Relaxed structures: FePO4

In FePO4, every Fe atom was replaced by Al, Co or Ga. Each began in the structure of FePO4, and the atoms and the lattice relaxed within its symmetry.

AlPO4 (P3121), held on the lattice of FePO4, relaxed in PBE:
{"group": "P3_121", "cell": {"a": 5.204, "c": 11.505}, "sites": [["Al", "3a", 0, 0.5001, "2/3"], ["O", "6c", 0.1949, 0.423, 0.0895], ["O", "6c", 0.1953, 0.7723, 0.2436], ["P", "3b", 0, 0.5001, "1/6"]]}
